Monoclinic In2Te2S3 from first principles

This crystal was built from In2Te5 (C2/m) by replacing 60% of the Te by S in an ordered pattern.

Method
VASP relaxed the cell in HSE06+D3, with PBE PAW potentials (S, In_d, Te_GW), a 450 eV cutoff, Gaussian smearing of 0.02 eV, 25% exact exchange screened at 0.2 1/Å, and energies, forces and stresses corrected to twice the k-points along each axis by r2SCAN's change. A copy was also relaxed with r2SCAN+D3(BJ) (VASP).

Computing times, on virtual CPUs of a shared Intel Xeon server
Method | k-points | One run
HSE06+D3 (VASP) | 4×4×4 | not given
r2SCAN+D3(BJ) (VASP) | 6×6×6 | not given
r2SCAN+D4 (VASP) | 6×6×6 | not given
TASK (GPAW) | 6×6×6 | 5.1 min on 6 CPUs
r2SCAN0 (VASP) | 3×3×3 | not given
One run is the wall time to compute the 7-atom cell from scratch, at fixed geometry with those k-points, plus any analysis of its bands, orbitals and charges, which differs between methods. Semilocal runs correct the energies, forces and stresses of HSE06+D3 (VASP) for a coarse k-mesh, and a single run's time leaves them out.

A machine-learned potential finds that this structure, once disturbed, distorts and gains at least 19 meV per atom. Spin-orbit coupling is left out of the properties listed below, though the crystal holds Te. The formation energy's elemental references include the S8 molecule. HSE06+D3 (VASP): In tests on layered crystals, this functional mostly had a layer's own lattice within 1%, but put the layers 2 to 3% too far apart. The HSE06+D3 k-mesh is coarse, which can put its gap about 0.05 eV off.

Structure
The crystal is monoclinic (C2/m). Its primitive cell in JSON:
{"lattice_angstrom": [[0.0, -3.891, 0.0], [-6.6469, 1.9455, -0.1254], [-1.154, 1.9455, -7.9223]], "species": ["In", "In", "S", "S", "S", "Te", "Te"], "fractional": [[0.6207, 0.8418, 0.3995], [0.3793, 0.1582, 0.6005], [0.0, 0.0, 0.0], [0.8149, 0.2281, 0.4018], [0.1851, 0.7719, 0.5982], [0.5943, 0.2831, 0.9054], [0.4057, 0.7169, 0.0946]]}

Properties
Property | HSE06+D3 | r2SCAN+D3(BJ)
Band gap (eV) | 1.05 | 0.69
Formation energy (eV/atom) | n/a | −0.386
Volume per atom (Å³) | 29.19 | 28.27

In HSE06+D3 the gap is indirect. Rev-vdW-DF2 in the program VASP disagrees on the band gap, giving 0.27 eV.

Stability
At 0 K, the machine-learned potential PET-MAD-S 1.6+D3(BJ) finds it unstable, with imaginary vibration at the zone centre (down to 140i cm⁻¹).